Crystal record: Ca6CuPd2Au3 (Cmmm)

This crystal was built from Ca2PdAu (P4/mmm) by replacing 33.3% of the Pd by Cu in an ordered pattern.

r2SCAN: meta-GGA DFT (our DFT code), gave the structure
HSE06: hybrid DFT (our DFT code), relaxed for itself
PBEsol: plane-wave DFT (our DFT code), relaxed for itself
SevenNet-0: machine-learned potential, relaxed for itself

Computing times, on virtual CPUs of a shared AMD EPYC server
Method | k-points | One run
r2SCAN (our DFT code) | 7×5×7 | 2.4 min on 1 CPU
PBEsol (our DFT code) | 7×5×7 | 82 s on 1 CPU
SCAN (VASP) | 7×5×7 | not given
HSEsol (our DFT code) | 7×5×7 | 53 s on 16 CPUs
HSE06 (our DFT code) | 7×5×7 | 55 s on 16 CPUs
SevenNet-0 | n/a | under 1 s on 1 CPU
One run is the wall time to compute the 12-atom cell from scratch, at fixed geometry with those k-points, plus any analysis of its bands, orbitals and charges, which differs between methods.

r2SCAN: This metal's shear constants change too much with the k-mesh or smearing to give. HSE06 tends to make a metal's bands too wide and its moments too large, so a GGA is often nearer to measurement. The density of states is a broadened average over interpolated bands, and can be 20% or more from the value at the Fermi level itself.

The crystal is orthorhombic (Cmmm). Its primitive cell in POSCAR format:
Ca6CuPd2Au3
1.0
-3.5614 -3.5614 0
0 0 -7.1128
3.5724 -7.1339 0
Ca Cu Pd Au
6 1 2 3
Direct
0 0.7532 0
0.3325 0.7545 0.3349
0.6675 0.7545 0.6651
0 0.2468 0
0.3325 0.2455 0.3349
0.6675 0.2455 0.6651
0.5 0 0
0.8344 0 0.3312
0.1656 0 0.6688
0.5 0.5 0
0.8335 0.5 0.3331
0.1665 0.5 0.6669

Property | r2SCAN | HSE06 | PBEsol | SevenNet-0
Formation energy (eV/atom) | −0.640 | −0.623 | −0.589 | −0.665
Volume per atom (Å³) | 22.60 | 23.48 | 21.90 | 23.36
Bulk modulus (GPa) | 54 | 48 | 56 | 49
Density of states within 0.4 eV of E_F (states/eV per atom) | 0.49 | 0.43 | 0.50 | n/a
Shear modulus (GPa) | n/a | 22 | n/a | 18
Debye temperature from elasticity (K) | n/a | 215 | n/a | 195

It has no band gap in r2SCAN. It has none in HSEsol or HSE06 either.

At 0 K, PBEsol finds no imaginary vibration at the zone centre, though SevenNet-0 finds a vibration that is very soft or unstable. Its r2SCAN energy of mixing from Ca2PdAu and Ca2CuAu in the P4/mmm structure is −4 meV/atom.